Relaxed structures: MnRuNiGa

In MnRuNiGa, a fraction x of the Ru atoms was replaced by Fe. Every composition used one cell of 16 atoms with 4 of these sites, and the atoms and the lattice relaxed.

MnRuNiGa (F-43m), spin-polarized, relaxed in PBEsol (VASP):
{"group": "F-43m", "cell": {"a": 5.846}, "sites": [["Ga", "4b", 0, 0, 0.5], ["Mn", "4a", 0, 0, 0], ["Ni", "4d", 0.25, 0.25, 0.75], ["Ru", "4c", 0.25, 0.25, 0.25]]}

MnRuNiGa (F-43m), spin-polarized, relaxed in LDA (our DFT code):
{"group": "F-43m", "cell": {"a": 5.783}, "sites": [["Ga", "4b", 0, 0, 0.5], ["Mn", "4a", 0, 0, 0], ["Ni", "4d", 0.25, 0.25, 0.75], ["Ru", "4c", 0.25, 0.25, 0.25]]}

MnRuNiGa (F-43m), spin-polarized, relaxed in HISS (our DFT code):
{"group": "F-43m", "cell": {"a": 5.925}, "sites": [["Ga", "4b", 0, 0, 0.5], ["Mn", "4a", 0, 0, 0], ["Ni", "4d", 0.25, 0.25, 0.75], ["Ru", "4c", 0.25, 0.25, 0.25]]}

MnRuNiGa (F-43m), spin-polarized, relaxed in HSE06 (our DFT code):
{"group": "F-43m", "cell": {"a": 5.935}, "sites": [["Ga", "4b", 0, 0, 0.5], ["Mn", "4a", 0, 0, 0], ["Ni", "4d", 0.25, 0.25, 0.75], ["Ru", "4c", 0.25, 0.25, 0.25]]}

Mn4FeRu3Ni4Ga4 (P-43m), spin-polarized, relaxed in LDA (our DFT code):
{"group": "P-43m", "cell": {"a": 5.739}, "sites": [["Fe", "1a", 0, 0, 0], ["Ga", "4e", 0.2434, 0.2434, 0.2434], ["Mn", "4e", 0.246, 0.246, 0.754], ["Ni", "1b", 0.5, 0.5, 0.5], ["Ni", "3d", 0, 0, 0.5], ["Ru", "3c", 0, 0.5, 0.5]]}

Mn4FeRu3Ni4Ga4 (P-43m), spin-polarized, relaxed in HSE06 (our DFT code) (doubtful):
{"group": "P-43m", "cell": {"a": 5.97}, "sites": [["Fe", "1a", 0, 0, 0], ["Ga", "4e", 0.2574, 0.2574, 0.2574], ["Mn", "4e", 0.253, 0.253, 0.747], ["Ni", "1b", 0.5, 0.5, 0.5], ["Ni", "3d", 0, 0, 0.5], ["Ru", "3c", 0, 0.5, 0.5]]}

Mn2FeRuNi2Ga2 (P-4m2), spin-polarized, relaxed in PBEsol (VASP):
{"group": "P-4m2", "cell": {"a": 4.067, "c": 5.773}, "sites": [["Fe", "1c", 0.5, 0.5, 0.5], ["Ga", "2g", 0, 0.5, 0.7387], ["Mn", "2g", 0, 0.5, 0.2575], ["Ni", "1b", 0.5, 0.5, 0], ["Ni", "1d", 0, 0, 0.5], ["Ru", "1a", 0, 0, 0]]}

Mn2FeRuNi2Ga2 (P-4m2), spin-polarized, relaxed in LDA (our DFT code):
{"group": "P-4m2", "cell": {"a": 4.016, "c": 5.723}, "sites": [["Fe", "1c", 0.5, 0.5, 0.5], ["Ga", "2g", 0, 0.5, 0.7379], ["Mn", "2g", 0, 0.5, 0.2579], ["Ni", "1b", 0.5, 0.5, 0], ["Ni", "1d", 0, 0, 0.5], ["Ru", "1a", 0, 0, 0]]}

Mn2FeRuNi2Ga2 (P-4m2), spin-polarized, relaxed in r2SCAN (our DFT code):
{"group": "P-4m2", "cell": {"a": 4.1, "c": 5.816}, "sites": [["Fe", "1c", 0.5, 0.5, 0.5], ["Ga", "2g", 0, 0.5, 0.7399], ["Mn", "2g", 0, 0.5, 0.2583], ["Ni", "1b", 0.5, 0.5, 0], ["Ni", "1d", 0, 0, 0.5], ["Ru", "1a", 0, 0, 0]]}

Mn2FeRuNi2Ga2 (P-4m2), spin-polarized, relaxed in HISS (our DFT code) (doubtful):
{"group": "P-4m2", "cell": {"a": 4.257, "c": 5.796}, "sites": [["Fe", "1c", 0.5, 0.5, 0.5], ["Ga", "2g", 0, 0.5, 0.7567], ["Mn", "2g", 0, 0.5, 0.2545], ["Ni", "1b", 0.5, 0.5, 0], ["Ni", "1d", 0, 0, 0.5], ["Ru", "1a", 0, 0, 0]]}

Mn2FeRuNi2Ga2 (P-4m2), spin-polarized, relaxed in HSE06 (our DFT code) (doubtful):
{"group": "P-4m2", "cell": {"a": 4.266, "c": 5.792}, "sites": [["Fe", "1c", 0.5, 0.5, 0.5], ["Ga", "2g", 0, 0.5, 0.7548], ["Mn", "2g", 0, 0.5, 0.2545], ["Ni", "1b", 0.5, 0.5, 0], ["Ni", "1d", 0, 0, 0.5], ["Ru", "1a", 0, 0, 0]]}

Mn4Fe3RuNi4Ga4 (P-43m), spin-polarized, relaxed in LDA (our DFT code):
{"group": "P-43m", "cell": {"a": 5.649}, "sites": [["Fe", "3d", 0, 0, 0.5], ["Ga", "4e", 0.2446, 0.2446, 0.7554], ["Mn", "4e", 0.246, 0.246, 0.246], ["Ni", "1a", 0, 0, 0], ["Ni", "3c", 0, 0.5, 0.5], ["Ru", "1b", 0.5, 0.5, 0.5]]}

Mn4Fe3RuNi4Ga4 (P-43m), spin-polarized, relaxed in r2SCAN (our DFT code):
{"group": "P-43m", "cell": {"a": 5.761}, "sites": [["Fe", "3d", 0, 0, 0.5], ["Ga", "4e", 0.2452, 0.2452, 0.7548], ["Mn", "4e", 0.2458, 0.2458, 0.2458], ["Ni", "1a", 0, 0, 0], ["Ni", "3c", 0, 0.5, 0.5], ["Ru", "1b", 0.5, 0.5, 0.5]]}

Mn4Fe3RuNi4Ga4 (P-43m), spin-polarized, relaxed in HSE06 (our DFT code) (doubtful):
{"group": "P-43m", "cell": {"a": 5.941}, "sites": [["Fe", "3d", 0, 0, 0.5], ["Ga", "4e", 0.2482, 0.2482, 0.7518], ["Mn", "4e", 0.2464, 0.2464, 0.2464], ["Ni", "1a", 0, 0, 0], ["Ni", "3c", 0, 0.5, 0.5], ["Ru", "1b", 0.5, 0.5, 0.5]]}

MnFeNiGa (F-43m), spin-polarized, relaxed in LDA (our DFT code):
{"group": "F-43m", "cell": {"a": 5.601}, "sites": [["Fe", "4c", 0.25, 0.25, 0.25], ["Ga", "4b", 0, 0, 0.5], ["Mn", "4a", 0, 0, 0], ["Ni", "4d", 0.25, 0.25, 0.75]]}

MnFeNiGa (F-43m), spin-polarized, relaxed in HISS (our DFT code) (doubtful):
{"group": "F-43m", "cell": {"a": 5.943}, "sites": [["Fe", "4c", 0.25, 0.25, 0.25], ["Ga", "4b", 0, 0, 0.5], ["Mn", "4a", 0, 0, 0], ["Ni", "4d", 0.25, 0.25, 0.75]]}

MnFeNiGa (F-43m), spin-polarized, relaxed in HSE06 (our DFT code) (doubtful):
{"group": "F-43m", "cell": {"a": 5.946}, "sites": [["Fe", "4c", 0.25, 0.25, 0.25], ["Ga", "4b", 0, 0, 0.5], ["Mn", "4a", 0, 0, 0], ["Ni", "4d", 0.25, 0.25, 0.75]]}
